Relaxed structures: TiNbRu2

Biaxial strain was applied to TiNbRu2 in the (001) plane. Positive strain is tensile. The atoms and the rest of the lattice relaxed, so that the only stress is the imposed one.

TiNbRu2 (P4/mmm), relaxed in PBE (VASP):
{"group": "P4/mmm", "cell": {"a": 4.429, "c": 3.136}, "sites": [["Nb", "1a", 0, 0, 0], ["Ru", "2e", 0, 0.5, 0.5], ["Ti", "1c", 0.5, 0.5, 0]]}

TiNbRu2 (P4/mmm), -1% biaxial strain in the (001) plane, relaxed in PBEsol (GPAW):
{"group": "P4/mmm", "cell": {"a": 4.331, "c": 3.144}, "sites": [["Nb", "1a", 0, 0, 0], ["Ru", "2e", 0, 0.5, 0.5], ["Ti", "1c", 0.5, 0.5, 0]]}

TiNbRu2 (P4/mmm), -1% biaxial strain in the (001) plane, relaxed in PBE (VASP):
{"group": "P4/mmm", "cell": {"a": 4.384, "c": 3.185}, "sites": [["Nb", "1a", 0, 0, 0], ["Ru", "2e", 0, 0.5, 0.5], ["Ti", "1c", 0.5, 0.5, 0]]}

TiNbRu2 (P4/mmm), +1% biaxial strain in the (001) plane, relaxed in PBEsol (GPAW):
{"group": "P4/mmm", "cell": {"a": 4.418, "c": 3.06}, "sites": [["Nb", "1a", 0, 0, 0], ["Ru", "2e", 0, 0.5, 0.5], ["Ti", "1c", 0.5, 0.5, 0]]}

TiNbRu2 (P4/mmm), +1% biaxial strain in the (001) plane, relaxed in PBE (VASP):
{"group": "P4/mmm", "cell": {"a": 4.473, "c": 3.099}, "sites": [["Nb", "1a", 0, 0, 0], ["Ru", "2e", 0, 0.5, 0.5], ["Ti", "1c", 0.5, 0.5, 0]]}

TiNbRu2 (P4/mmm), +2% biaxial strain in the (001) plane, relaxed in PBEsol (GPAW):
{"group": "P4/mmm", "cell": {"a": 4.462, "c": 3.029}, "sites": [["Nb", "1a", 0, 0, 0], ["Ru", "2e", 0, 0.5, 0.5], ["Ti", "1c", 0.5, 0.5, 0]]}

TiNbRu2 (P4/mmm), +2% biaxial strain in the (001) plane, relaxed in PBE (VASP):
{"group": "P4/mmm", "cell": {"a": 4.517, "c": 3.068}, "sites": [["Nb", "1a", 0, 0, 0], ["Ru", "2e", 0, 0.5, 0.5], ["Ti", "1c", 0.5, 0.5, 0]]}

TiNbRu2 (P4/mmm), +2% biaxial strain in the (001) plane, other dimensions held, relaxed in PBEsol (GPAW):
{"group": "P4/mmm", "cell": {"a": 4.462, "c": 3.098}, "sites": [["Nb", "1a", 0, 0, 0], ["Ru", "2e", 0, 0.5, 0.5], ["Ti", "1c", 0.5, 0.5, 0]]}

TiNbRu2 (P4/mmm), +2% biaxial strain in the (001) plane, other dimensions held, relaxed in PBE (VASP):
{"group": "P4/mmm", "cell": {"a": 4.517, "c": 3.136}, "sites": [["Nb", "1a", 0, 0, 0], ["Ru", "2e", 0, 0.5, 0.5], ["Ti", "1c", 0.5, 0.5, 0]]}
